Crystal record: Ba2N2I (C2/c)

Ba2N2I was derived from Sr2N2I (C2/c) by replacing Sr by Ba.

We optimised the atoms and lattice with plane-wave r2SCAN in our DFT code, keeping the symmetry. For comparison we relaxed it with the hybrid HSE06 (our DFT code), PBEsol (our DFT code) and the machine-learned potential PET-MAD-S 1.6.

Computing times, on virtual CPUs of a shared AMD EPYC server
Method | k-points | One run
r2SCAN (our DFT code) | 8×5×8 | 2.6 min on 1 CPU
PBEsol (our DFT code) | 8×5×8 | 1.8 min on 1 CPU
mBEEF (VASP) | 8×5×8 | not given
r2SCAN+SOC (our DFT code) | 8×5×8 | 88 s on 6 CPUs
HSE06 (our DFT code) | 8×5×8 | 54 s on 12 CPUs
HISS (our DFT code) | 8×5×8 | 59 s on 12 CPUs
PET-MAD-S 1.6 | n/a | under 1 s on 1 CPU
One run is the wall time to compute the 10-atom cell from scratch, at fixed geometry with those k-points, plus any analysis of its bands, orbitals and charges, which differs between methods.

The formation energy's elemental references include the I2 molecule. HSE06 tends to make a metal's bands too wide and its moments too large, so a GGA is often nearer to measurement. The density of states is a broadened average over interpolated bands, and can be 20% or more from the value at the Fermi level itself. The k-mesh alone can make changes of about 3% in the density of states, so its trend here is hardly resolved. A review of the runs doubts the band gap and density of states from HSE06 (our DFT code) and HISS (our DFT code), as a missing or small moment may come from starting with too little spin, or none.

The crystal is monoclinic, C2/c (No. 15), with a = 16.887 Å, b = 4.446 Å, c = 7.393 Å, β = 100.7°. Its sites are N 8f (0.2710, 0.142, 0.475); Ba 8f (0.1567, 0.211, 0.157); I 4e (0, 0.718, 1/4).

Property | r2SCAN | HSE06 | PBEsol | PET-MAD-S 1.6
Formation energy (eV/atom) | −1.240 | −1.046 | −1.179 | −1.301
Volume per atom (Å³) | 27.27 | 27.21 | 25.93 | 27.47
Bulk modulus (GPa) | n/a | n/a | 38 | 35
Density of states within 0.4 eV of E_F (states/eV per atom) | 0.41 | 0.18 | 0.41 | n/a
Shear modulus (GPa) | n/a | n/a | 20 | 20
Debye temperature from elasticity (K) | n/a | n/a | 212 | 218

It has no band gap in r2SCAN, and the states at the Fermi level are mainly N p and Ba d. It has none in HSE06 or HISS either.

At 0 K, r2SCAN finds no imaginary vibration at the zone centre.